Relaxed structures: PbSnO3

One point defect at a time was put into PbSnO3: O vacancy (site 2 of 2); Sn vacancy; Pb-on-Sn antisite. The perfect cell has 30 atoms. Its lattice was held, and the atoms relaxed.

PbSnO3 (Cmcm), relaxed in r2SCAN+D3(BJ):
{"group": "Cmcm", "cell": {"a": 3.197, "b": 11.037, "c": 7.875}, "sites": [["O", "4c", 0, 0.0627, 0.75], ["O", "8f", 0, 0.3798, 0.5354], ["Pb", "4c", 0, 0.2733, 0.25], ["Sn", "4a", 0, 0, 0]]}

A neutral O vacancy (site 2 of 2) in PbSnO3 (Cmcm), 30-atom cell, relaxed in r2SCAN+D3(BJ):
29
Lattice="-4.7619 -5.5184 0.5716 -4.7619 5.5184 0.5716 -0.9386 0 -7.8193" pbc="T T T"
O -3.938 1.284 -6.985
O -5.042 -4.235 -6.852
Sn -3.619 -2.746 -6.668
Sn -6.867 -2.754 -6.597
O -2.032 -1.408 -6.562
O -6.867 1.443 -6.595
Sn -5.278 2.773 -6.469
O -5.111 -1.425 -6.187
O -8.476 -1.425 -5.783
Pb -3.469 0.191 -4.893
O -6.628 -3.488 -4.608
O -5.011 2.081 -4.507
Pb -6.576 0.296 -4.171
Pb -9.765 0.191 -4.137
O -8.175 2.081 -4.127
O -4.876 -1.468 -2.869
Sn -6.397 -2.82 -2.684
Sn -3.214 -2.744 -2.749
O -6.395 4.094 -2.663
Sn -4.743 2.774 -2.566
O -7.919 -1.468 -2.504
O -3.104 1.442 -2.497
O -4.791 -4.076 -2.295
O -6.325 1.469 -2.086
Pb -1.389 -0.223 -1.206
O -2.97 -2.038 -0.816
O -4.523 3.481 -0.63
Pb -4.522 -0.173 -0.419
Pb -7.684 -0.173 -0.039

A neutral O vacancy (site 2 of 2) in PbSnO3 (Cmcm), 30-atom cell, relaxed in PBE+D3(BJ):
29
Lattice="-4.8063 -5.5477 0.5769 -4.8063 5.5477 0.5769 -0.9459 0 -7.88" pbc="T T T"
O -3.98 1.28 -7.055
O -5.086 -4.268 -6.922
Sn -6.93 -2.772 -6.651
Sn -3.654 -2.759 -6.72
O -2.05 -1.403 -6.612
O -6.929 1.446 -6.646
Sn -5.323 2.789 -6.52
O -5.159 -1.425 -6.226
O -8.55 -1.425 -5.819
Pb -3.499 0.182 -4.922
O -6.688 -3.529 -4.634
O -5.053 2.076 -4.542
Pb -9.855 0.182 -4.159
Pb -6.638 0.285 -4.221
O -8.255 2.076 -4.157
O -1.649 -1.417 -3.275
O -4.925 -1.464 -2.892
Sn -3.24 -2.756 -2.772
Sn -6.456 -2.839 -2.7
Sn -4.791 2.792 -2.585
O -7.989 -1.464 -2.524
O -3.135 1.442 -2.5
O -4.829 -4.106 -2.297
O -6.382 1.469 -2.088
Pb -1.399 -0.21 -1.193
O -3.001 -2.025 -0.823
O -4.562 3.523 -0.636
Pb -4.571 -0.169 -0.434
Pb -7.751 -0.169 -0.053

A neutral Sn vacancy in PbSnO3 (Cmcm), 30-atom cell, relaxed in r2SCAN+D3(BJ):
29
Lattice="-4.7619 -5.5184 0.5716 -4.7619 5.5184 0.5716 -0.9386 0 -7.8193" pbc="T T T"
O -5.83 -4.422 -7.166
O -6.456 1.096 -7.091
O -3.722 1.298 -7.079
Sn -5.224 2.685 -6.527
Sn -6.894 -2.834 -6.327
O -5.417 -1.417 -6.338
O -6.661 4.102 -6.188
O -8.406 -1.504 -5.859
Pb -3.508 -0.869 -5.295
O -3.421 -3.221 -4.572
O -5.135 2.169 -4.53
Pb -5.037 -5.076 -4.385
O -6.507 -3.349 -4.366
Pb -6.569 0.442 -4.201
O -1.564 -1.249 -3.056
Sn -3.19 -2.651 -2.652
O -4.867 -1.249 -2.66
Sn -4.722 2.801 -2.585
O -8.008 -1.401 -2.546
Sn -6.448 -2.717 -2.377
O -3.143 1.474 -2.259
O -4.78 -3.977 -2.221
O -6.306 1.542 -2.038
Pb -1.299 -0.38 -0.892
O -2.969 -1.705 -0.809
O -4.517 3.584 -0.641
Pb -4.612 -0.38 -0.494
O -6.188 -1.934 -0.44
Pb -7.694 -0.022 0.067

A neutral Sn vacancy in PbSnO3 (Cmcm), 30-atom cell, relaxed in PBE+D3(BJ):
29
Lattice="-4.8063 -5.5477 0.5769 -4.8063 5.5477 0.5769 -0.9459 0 -7.88" pbc="T T T"
O -5.854 -4.426 -7.203
O -6.539 1.122 -7.121
O -3.756 1.288 -7.139
Sn -5.273 2.707 -6.572
Sn -6.954 -2.84 -6.37
O -5.482 -1.389 -6.354
O -6.699 4.159 -6.208
O -8.481 -1.502 -5.891
Pb -3.536 -0.853 -5.309
O -3.453 -3.253 -4.614
O -5.161 2.142 -4.569
Pb -5.079 -5.123 -4.446
O -6.588 -3.406 -4.398
Pb -6.639 0.425 -4.259
O -1.588 -1.259 -3.109
Sn -3.22 -2.678 -2.674
O -4.908 -1.259 -2.71
O -8.084 -1.404 -2.577
Sn -4.769 2.811 -2.609
Sn -6.506 -2.737 -2.401
O -3.172 1.473 -2.275
O -4.827 -4.022 -2.228
O -6.359 1.526 -2.044
Pb -1.317 -0.364 -0.891
O -2.995 -1.732 -0.8
O -4.56 3.622 -0.648
Pb -4.647 -0.364 -0.491
O -6.244 -1.926 -0.446
Pb -7.77 -0.005 0.037

A neutral Pb-on-Sn antisite in PbSnO3 (Cmcm), 30-atom cell, relaxed in r2SCAN+D3(BJ):
{"group": "C2/m", "cell": {"a": 11.037, "b": 9.592, "c": 7.875, "beta": 90.0}, "sites": [["O", "4i", 0.0695, 0.5, 0.2428], ["O", "4i", 0.1204, 0, 0.9648], ["O", "4i", 0.1207, 0, 0.537], ["O", "8j", 0.0629, 0.1658, 0.2491], ["O", "8j", 0.1199, 0.3327, 0.9607], ["O", "8j", 0.1244, 0.3244, 0.5359], ["Pb", "2d", 0, 0.5, 0.5], ["Pb", "4i", 0.2245, 0, 0.2464], ["Pb", "8j", 0.2308, 0.3317, 0.2492], ["Sn", "2b", 0, 0.5, 0], ["Sn", "4g", 0, 0.1673, 0], ["Sn", "4h", 0, 0.1645, 0.5]]}

A neutral Pb-on-Sn antisite in PbSnO3 (Cmcm), 30-atom cell, relaxed in PBE+D3(BJ):
{"group": "C2/m", "cell": {"a": 11.095, "b": 9.682, "c": 7.937, "beta": 90.0}, "sites": [["O", "4i", 0.0711, 0.5, 0.2426], ["O", "4i", 0.1213, 0, 0.9631], ["O", "4i", 0.1216, 0, 0.5383], ["O", "8j", 0.0646, 0.166, 0.2491], ["O", "8j", 0.1208, 0.3327, 0.9591], ["O", "8j", 0.1254, 0.3243, 0.5377], ["Pb", "2d", 0, 0.5, 0.5], ["Pb", "4i", 0.226, 0, 0.2466], ["Pb", "8j", 0.2323, 0.3317, 0.249], ["Sn", "2b", 0, 0.5, 0], ["Sn", "4g", 0, 0.1673, 0], ["Sn", "4h", 0, 0.1645, 0.5]]}
